Relaxed structures: Sc2GaAl3N6

One point defect at a time was put into Sc2GaAl3N6: N vacancy (next to 1 Al, 1 Ga and 2 Sc); Sc vacancy (site 1 of 2). The perfect cell has 36 atoms. Its lattice was held, and the atoms relaxed.

A neutral N vacancy (next to 1 Al, 1 Ga and 2 Sc) in Sc2GaAl3N6 (Cm), 36-atom cell, spin-polarized, relaxed in PBEsol (Quantum ESPRESSO):
35
Lattice="-1.2861 -4.88 -5.6849 1.2861 -4.88 5.6849 -7.6427 0 0.0037" pbc="T T T"
Ga -5.777 -4.895 -5.111
Al -2.699 -4.886 -4.405
N -4.421 -4.871 -3.704
Al -7.999 -6.507 -3.152
Al -7.956 -3.271 -3.147
N -1.407 -4.878 -2.938
Sc -4.847 -3.172 -2.746
Sc -4.886 -6.507 -2.598
N -6.756 -6.507 -1.754
N -6.662 -3.267 -1.776
Al -2.414 -1.627 -1.271
Al -2.429 -8.135 -1.237
Al -2.429 -4.879 -1.237
N -3.449 -6.507 -1.063
N -3.456 -3.244 -1.111
Sc -6.993 -8.134 -0.601
Sc -6.993 -4.879 -0.601
Sc -6.991 -1.627 -0.638
N -1.237 -8.122 0.297
N -1.237 -4.891 0.297
N -1.207 -1.627 0.263
Ga -4.491 -3.238 0.574
Ga -4.419 -6.507 0.697
N -5.579 -8.158 0.943
N -5.579 -4.856 0.943
N -5.595 -1.627 0.939
Al -1.412 -6.507 1.33
Al -1.413 -3.248 1.28
N -3.135 -3.263 1.981
Al -6.669 -4.863 2.538
N -0.121 -3.256 2.747
N -0.046 -6.507 2.752
Sc -3.561 -4.961 2.939
N -5.376 -4.866 3.909
N -2.17 -4.89 4.574

A neutral Sc vacancy (site 1 of 2) in Sc2GaAl3N6 (Cm), 36-atom cell, spin-polarized, relaxed in PBEsol (Quantum ESPRESSO):
35
Lattice="-1.2861 -4.88 -5.6849 1.2861 -4.88 5.6849 -7.6427 0 0.0037" pbc="T T T"
Ga -5.791 -4.88 -5.055
Al -2.716 -4.88 -4.413
N -4.416 -4.88 -3.665
Al -7.998 -6.517 -3.169
Al -7.998 -3.243 -3.169
N -1.405 -4.88 -2.965
Sc -4.883 -6.57 -2.617
Sc -4.883 -3.19 -2.617
N -6.746 -6.527 -1.781
N -6.746 -3.233 -1.781
Al -2.402 -8.102 -1.26
Al -2.427 -4.88 -1.265
Al -2.402 -1.658 -1.26
N -3.447 -6.502 -1.079
N -3.447 -3.258 -1.079
Sc -7.019 -4.88 -0.676
Sc -6.959 -8.14 -0.621
Sc -6.959 -1.62 -0.621
N -1.202 -4.88 0.224
N -1.205 -8.117 0.279
N -1.205 -1.643 0.279
Ga -4.486 -6.439 0.636
Ga -4.486 -3.321 0.636
N -5.642 -4.88 0.877
N -5.562 -8.113 0.955
N -5.562 -1.647 0.955
Al -1.391 -6.451 1.265
Al -1.391 -3.309 1.265
N -3.103 -6.458 1.954
N -3.103 -3.302 1.954
Al -6.658 -4.88 2.506
N -0.115 -6.496 2.725
N -0.115 -3.265 2.725
N -5.451 -4.88 3.913
N -2.018 -4.88 4.77
